Relaxed structures: AgInSe2

Superlattices of AgInSe2 and AgGaSe2 were built with (001) interfaces. Each has n planes of In and then n of Ga, and n was varied. Each stands free: its atoms and lattice relaxed, so the two kinds of layer share one in-plane lattice. The two pure crystals are given unstrained, in the same structure.

Ag2InGaSe4 (I-4), 1 + 1 superlattice, relaxed in r2SCAN:
{"group": "I-4", "cell": {"a": 6.079, "c": 11.453}, "sites": [["Ag", "2a", 0, 0, 0], ["Ag", "2d", 0, 0.5, 0.75], ["Ga", "2c", 0, 0.5, 0.25], ["In", "2b", 0, 0, 0.5], ["Se", "8g", 0.2304, 0.7358, 0.3689]]}

Ag2InGaSe4 (I-4), 1 + 1 superlattice, relaxed in PBEsol:
{"group": "I-4", "cell": {"a": 5.984, "c": 11.511}, "sites": [["Ag", "2a", 0, 0, 0], ["Ag", "2d", 0, 0.5, 0.75], ["Ga", "2c", 0, 0.5, 0.25], ["In", "2b", 0, 0, 0.5], ["Se", "8g", 0.2362, 0.2625, 0.1311]]}

Ag2InGaSe4 (I-4), 1 + 1 superlattice, relaxed in r2SCAN+D3(BJ):
{"group": "I-4", "cell": {"a": 6.047, "c": 11.377}, "sites": [["Ag", "2a", 0, 0, 0], ["Ag", "2d", 0, 0.5, 0.75], ["Ga", "2c", 0, 0.5, 0.25], ["In", "2b", 0, 0, 0.5], ["Se", "8g", 0.2313, 0.7358, 0.3688]]}

Ag2InGaSe4 (P2221), 2 + 2 superlattice, relaxed in PBEsol:
{"group": "P222_1", "cell": {"a": 6.0, "b": 11.519, "c": 5.966}, "sites": [["Ag", "2c", 0, 0.3679, 0.25], ["Ag", "2d", 0.5, 0.1183, 0.25], ["Ga", "2c", 0, 0.1187, 0.75], ["In", "2d", 0.5, 0.3689, 0.75], ["Se", "2a", 0.2259, 0, 0], ["Se", "2b", 0.2502, 0.5, 0], ["Se", "4e", 0.2382, 0.2372, 0.5131]]}

Ag2InGaSe4 (I-4), 3 + 3 superlattice, relaxed in r2SCAN:
{"group": "I-4", "cell": {"a": 6.078, "c": 34.394}, "sites": [["Ag", "2a", 0, 0, 0], ["Ag", "2c", 0, 0.5, 0.25], ["Ag", "4e", 0, 0, 0.3393], ["Ag", "4f", 0, 0.5, 0.5778], ["Ga", "2b", 0, 0, 0.5], ["Ga", "4f", 0, 0.5, 0.0791], ["In", "2d", 0, 0.5, 0.75], ["In", "4e", 0, 0, 0.1628], ["Se", "8g", 0.217, 0.2519, 0.4608], ["Se", "8g", 0.2292, 0.2595, 0.1181], ["Se", "8g", 0.2452, 0.2528, 0.7941]]}

Ag2InGaSe4 (I-4), 3 + 3 superlattice, relaxed in PBEsol:
{"group": "I-4", "cell": {"a": 5.984, "c": 34.547}, "sites": [["Ag", "2a", 0, 0, 0], ["Ag", "2c", 0, 0.5, 0.25], ["Ag", "4e", 0, 0, 0.3388], ["Ag", "4f", 0, 0.5, 0.5783], ["Ga", "2b", 0, 0, 0.5], ["Ga", "4f", 0, 0.5, 0.0795], ["In", "2d", 0, 0.5, 0.75], ["In", "4e", 0, 0, 0.1632], ["Se", "8g", 0.224, 0.2518, 0.4606], ["Se", "8g", 0.2363, 0.2593, 0.1185], ["Se", "8g", 0.2472, 0.7523, 0.7061]]}
